K4GaBr5 (I4)

The starting structure is a calculated one from the Alexandria database (agm006086834).

r2SCAN: meta-GGA DFT (our DFT code), gave the structure
HSE06: hybrid DFT (VASP), at the r2SCAN geometry
PBEsol: plane-wave DFT (our DFT code), relaxed for itself
PET-MAD-S 1.6: machine-learned potential, relaxed for itself

Computing times, on virtual CPUs of a shared AMD EPYC server
Method | k-points | One run
r2SCAN (our DFT code) | 5×5×5 | 77 s on 1 CPU
PBEsol (our DFT code) | 5×5×5 | 40 s on 1 CPU
rSCAN (VASP) | 5×5×5 | not given
HSE06 (VASP) | 3×3×3 | not given
MN12-SX (VASP) | 3×3×3 | not given
PET-MAD-S 1.6 | n/a | under 1 s on 1 CPU
One run is the wall time to compute the 10-atom cell from scratch, at fixed geometry with those k-points, plus any analysis of its bands, orbitals and charges, which differs between methods.

The formation energy's elemental references include the Br2 molecule.

The crystal is tetragonal, I4 (No. 79), with a = 10.352 Å, c = 6.582 Å. Its sites are K 8c (0.4003, 0.2011, 0.497); Ga 2a (0, 0, 0.495); Br 2a (0, 0, 0.071), 8c (0.0980, 0.2961, 0.496). K has 6 Br at 3.28 to 3.32 Å; Ga has 5 Br at 2.79 to 3.23 Å.

At 0 K, r2SCAN finds no imaginary vibration at the zone centre.

Property | Method and value
Band gap (eV) | r2SCAN gives 3.83, HSE06 gives 4.32, PBEsol gives 3.26
Formation energy (eV/atom) | r2SCAN gives −1.777, PBEsol gives −1.592, PET-MAD-S 1.6 gives −1.784
Volume per atom (Å³) | r2SCAN gives 35.27, PBEsol gives 33.99, PET-MAD-S 1.6 gives 35.62
Mean static permittivity | PBEsol gives 9.7
Bulk modulus (GPa) | PBEsol gives 16, PET-MAD-S 1.6 gives 14
Harmonic-mean electron mass (m_e) | r2SCAN gives 0.625, PBEsol gives 0.589
Harmonic-mean hole mass (m_e) | r2SCAN gives 1.24, PBEsol gives 1.10
Mean electronic permittivity | r2SCAN gives 2.86, PBEsol gives 3.13

In r2SCAN the gap is nearly direct; the valence edge is mainly Br p and Ga s; the conduction edge is mainly Ga p. LDA in the program GPAW disagrees on the volume per atom, giving 31.20 Å³. mBEEF in the program VASP has no result, as its relaxation didn't settle in 14 steps.